Relaxed structures: RuAl2

In RuAl2, every Ru atom was replaced by Fe, Cu or Mo. Each began in the structure of RuAl2, and the atoms and the lattice relaxed within its symmetry.

FeAl2 (I4/mmm), relaxed in WC (GPAW):
{"group": "I4/mmm", "cell": {"a": 2.986, "c": 8.464}, "sites": [["Al", "4e", 0, 0, 0.3469], ["Fe", "2a", 0, 0, 0]]}

CuAl2 (I4/mmm), unstable to distortion according to a learned potential, relaxed in PBEsol (VASP):
{"group": "I4/mmm", "cell": {"a": 2.751, "c": 11.319}, "sites": [["Al", "4e", 0, 0, 0.3465], ["Cu", "2a", 0, 0, 0]]}

CuAl2 (I4/mmm), unstable to distortion according to a learned potential, relaxed in WC (GPAW):
{"group": "I4/mmm", "cell": {"a": 2.755, "c": 11.347}, "sites": [["Al", "4e", 0, 0, 0.3464], ["Cu", "2a", 0, 0, 0]]}

MoAl2 (I4/mmm), unstable to distortion according to a learned potential, relaxed in WC (GPAW):
{"group": "I4/mmm", "cell": {"a": 3.218, "c": 8.792}, "sites": [["Al", "4e", 0, 0, 0.34], ["Mo", "2a", 0, 0, 0]]}

MoAl2 (I4/mmm), unstable to distortion according to a learned potential, relaxed in PBE (CP2K):
{"group": "I4/mmm", "cell": {"a": 3.252, "c": 8.785}, "sites": [["Al", "4e", 0, 0, 0.3387], ["Mo", "2a", 0, 0, 0]]}

FeAl2 (I4/mmm), held on the lattice of RuAl2, relaxed in WC (GPAW):
{"group": "I4/mmm", "cell": {"a": 3.133, "c": 8.429}, "sites": [["Al", "4e", 0, 0, 0.3449], ["Fe", "2a", 0, 0, 0]]}

FeAl2 (I4/mmm), held on the lattice of RuAl2, relaxed in PBE (CP2K):
{"group": "I4/mmm", "cell": {"a": 3.155, "c": 8.476}, "sites": [["Al", "4e", 0, 0, 0.3443], ["Fe", "2a", 0, 0, 0]]}
